Monoclinic InAl3SbAs3 from first principles

InAl3SbAs3 was derived from InGa3Sb4 (Pm; itself made from GaSb by substitution) by replacing 75% of the Sb by As in an ordered pattern, then replacing Ga by Al.

The geometry is from r2SCAN (our DFT code, 500 eV cutoff) under symmetry constraints. Values from the hybrid HSE06 (our DFT code) and PBEsol (our DFT code) follow a separate relaxation.

Computing times, on virtual CPUs of a shared Intel Xeon server
Method | k-points | One run
r2SCAN (our DFT code) | 6×10×6 | 4.8 min on 1 CPU
PBEsol (our DFT code) | 6×10×6 | 4.2 min on 1 CPU
LAK (VASP) | 6×10×6 | not given
TASK (VASP) | 6×10×6 | not given
HISS (our DFT code) | 6×10×6 | 2.5 min on 8 CPUs
HSE06 (our DFT code) | 6×10×6 | 2.2 min on 8 CPUs
One run is the wall time to compute the 8-atom cell from scratch, at fixed geometry with those k-points, plus any analysis of its bands, orbitals and charges, which differs between methods.

Spin-orbit coupling is left out of the properties listed below, though the crystal holds Sb.

data_InAl3SbAs3
_symmetry_space_group_name_H-M 'Pm'
_symmetry_Int_Tables_number 6
_cell_length_a 6.868
_cell_length_b 4.16
_cell_length_c 7.211
_cell_angle_alpha 90
_cell_angle_beta 90.01
_cell_angle_gamma 90
loop_
_atom_site_label
_atom_site_fract_x
_atom_site_fract_y
_atom_site_fract_z
Al1 0.4918 0 0.1766
Al2 0.4916 0.5 0.6558
Al3 0.0217 0 0.8333
In1 0.9913 0.5 0.3342
As1 0.1332 0 0.1569
As2 0.6041 0.5 0.3327
As3 0.1328 0.5 0.6767
Sb1 0.6339 0 0.8338

In has 4 As at 2.63 to 2.66 Å.

Property | r2SCAN | HSE06 | PBEsol
Band gap (eV) | 1.09 | 1.37 | 0.62
Formation energy (eV/atom) | −0.462 | −0.457 | −0.282
Volume per atom (Å³) | 25.75 | 25.75 | 25.58
Harmonic-mean electron mass (m_e) | 0.115 | 0.116 | n/a
Harmonic-mean hole mass (m_e) | 0.25 | 0.25 | n/a

In r2SCAN the gap is direct; the valence edge is mainly Sb p and As p. The hybrid HISS in our DFT code disagrees on the band gap, giving 1.76 eV. The tight-binding model GFN1-xTB has no result, as it failed a test of convergence.

At 0 K, r2SCAN finds no imaginary vibration at the zone centre.